Relaxed structures: La3In4Ge

One point defect at a time was put into La3In4Ge: Ge vacancy; In vacancy; In-on-La antisite (10-fold site). The perfect cell has 32 atoms. Its lattice was held, and the atoms relaxed.

A neutral Ge vacancy in La3In4Ge (I4/mcm), 32-atom cell, relaxed in r2SCAN:
{"group": "P4/m", "cell": {"a": 8.682, "c": 12.167}, "sites": [["Ge", "1a", 0, 0, 0], ["Ge", "1c", 0.5, 0.5, 0], ["Ge", "1d", 0.5, 0.5, 0.5], ["In", "8l", 0.1374, 0.3684, 0.1883], ["In", "8l", 0.1485, 0.6565, 0.3148], ["La", "2g", 0, 0, 0.244], ["La", "2h", 0.5, 0.5, 0.2504], ["La", "4j", 0.1697, 0.6736, 0], ["La", "4k", 0.173, 0.3631, 0.5]]}

A neutral Ge vacancy in La3In4Ge (I4/mcm), 32-atom cell, relaxed in PBEsol:
{"group": "P4/m", "cell": {"a": 8.544, "c": 12.0}, "sites": [["Ge", "1a", 0, 0, 0], ["Ge", "1c", 0.5, 0.5, 0], ["Ge", "1d", 0.5, 0.5, 0.5], ["In", "8l", 0.1384, 0.3668, 0.1852], ["In", "8l", 0.1497, 0.6557, 0.3164], ["La", "2g", 0, 0, 0.2477], ["La", "2h", 0.5, 0.5, 0.2505], ["La", "4j", 0.1674, 0.6715, 0], ["La", "4k", 0.1676, 0.3624, 0.5]]}

A neutral In vacancy in La3In4Ge (I4/mcm), 32-atom cell, relaxed in r2SCAN:
31
Lattice="0 8.6824 0 8.6824 0 0 0 0 -12.1675" pbc="T T T"
Ge 0.116 0.125 -12.155
Ge 4.466 4.457 -12.155
La 1.601 2.935 -12.149
La 7.276 5.942 -12.149
In 7.579 3.238 -10.009
In 1.222 5.564 -9.906
In 3.281 1.153 -9.827
In 5.494 7.622 -9.827
La 8.653 0.059 -9.142
La 4.4 4.312 -9.142
In 1.315 3.099 -8.311
In 7.44 5.656 -8.311
In 3.037 7.378 -8.309
La 7.199 2.858 -6.215
La 2.762 1.311 -6.056
Ge 4.253 4.168 -6.127
La 5.653 7.103 -6.056
Ge 8.509 8.594 -6.127
La 1.416 5.757 -6.049
In 1.203 3.086 -3.863
In 7.427 5.545 -3.863
In 5.597 1.256 -3.83
In 3.074 7.415 -3.814
La 4.333 4.314 -3.055
La 8.655 8.674 -3.055
In 3.111 1.202 -2.279
In 1.206 5.547 -2.253
In 5.543 7.452 -2.279
In 7.482 3.141 -2.197
La 5.822 1.481 -0.012
La 2.895 7.236 -0.018

A neutral In vacancy in La3In4Ge (I4/mcm), 32-atom cell, relaxed in PBEsol:
31
Lattice="0 8.5438 0 8.5438 0 0 0 0 -11.9998" pbc="T T T"
Ge 0.112 0.141 -11.989
La 1.571 2.913 -11.976
Ge 4.413 4.383 -11.989
La 7.185 5.842 -11.976
In 7.435 3.164 -9.892
In 1.214 5.485 -9.791
In 3.212 1.148 -9.714
In 5.42 7.484 -9.714
La 8.516 0.062 -9.008
La 4.334 4.244 -9.008
In 1.303 3.049 -8.172
In 7.321 5.574 -8.172
In 2.977 7.249 -8.179
La 7.076 2.804 -6.154
La 2.766 1.27 -5.978
Ge 4.17 4.128 -6.029
La 1.376 5.647 -5.965
La 5.542 7.038 -5.978
Ge 8.399 8.442 -6.029
In 5.514 1.242 -3.794
In 1.185 3.024 -3.849
In 7.296 5.456 -3.849
In 3.011 7.283 -3.78
La 4.261 4.242 -3.006
La 8.514 8.533 -3.006
In 3.043 1.185 -2.226
In 1.193 5.465 -2.203
In 5.457 7.315 -2.226
In 7.366 3.094 -2.125
La 5.704 1.432 -0.017
La 2.869 7.141 -0.011

A neutral In-on-La antisite (10-fold site) in La3In4Ge (I4/mcm), 32-atom cell, relaxed in r2SCAN:
32
Lattice="0 8.6824 0 8.6824 0 0 0 0 -12.1675" pbc="T T T"
La 5.623 1.46 -12.063
La 1.457 3.052 -12.062
Ge 4.336 4.34 -12.08
La 7.215 5.628 -12.063
La 3.047 7.219 -12.063
In 3.024 1.28 -9.838
In 7.395 3.028 -9.839
In 1.276 5.651 -9.838
In 5.647 7.399 -9.839
La 8.676 8.68 -9.215
La 4.335 4.339 -9.023
In 5.507 1.203 -8.31
In 1.198 3.168 -8.31
In 7.472 5.511 -8.31
In 3.164 7.476 -8.31
Ge 8.676 -0.001 -6.307
La 2.86 1.481 -6.044
La 7.192 2.865 -6.044
Ge 4.334 4.339 -5.974
La 1.477 5.815 -6.044
La 5.81 7.197 -6.044
In 5.441 1.185 -3.799
In 1.181 3.233 -3.8
In 7.489 5.445 -3.798
In 3.229 7.492 -3.799
In 8.675 8.677 -3.72
La 4.335 4.338 -2.923
In 2.846 1.221 -2.16
In 7.453 2.85 -2.16
In 1.218 5.827 -2.16
In 5.822 7.457 -2.16
Ge 8.679 0 -0.994

A neutral In-on-La antisite (10-fold site) in La3In4Ge (I4/mcm), 32-atom cell, relaxed in PBEsol:
32
Lattice="0 8.5438 0 8.5438 0 0 0 0 -11.9998" pbc="T T T"
La 5.548 1.397 -11.905
La 1.393 2.987 -11.905
Ge 4.266 4.27 -11.886
La 7.138 5.552 -11.905
La 2.984 7.142 -11.905
In 2.996 1.271 -9.733
In 7.264 3 -9.732
In 1.267 5.54 -9.732
In 5.536 7.268 -9.732
La 8.538 8.542 -9.196
La 4.266 4.27 -8.877
In 5.449 1.187 -8.168
In 1.183 3.087 -8.168
In 7.349 5.453 -8.168
In 3.083 7.353 -8.168
Ge 8.538 8.542 -6.287
La 2.832 1.427 -5.965
La 7.109 2.836 -5.965
La 1.423 5.703 -5.965
La 5.699 7.113 -5.965
Ge 4.266 4.27 -5.874
In 5.376 1.192 -3.777
In 1.188 3.16 -3.777
In 7.344 5.38 -3.778
In 3.155 7.348 -3.777
In 8.538 8.542 -3.641
La 4.266 4.27 -2.866
In 2.82 1.198 -2.118
In 7.338 2.825 -2.118
In 1.194 5.716 -2.118
In 5.711 7.342 -2.118
Ge 8.538 8.541 -0.787
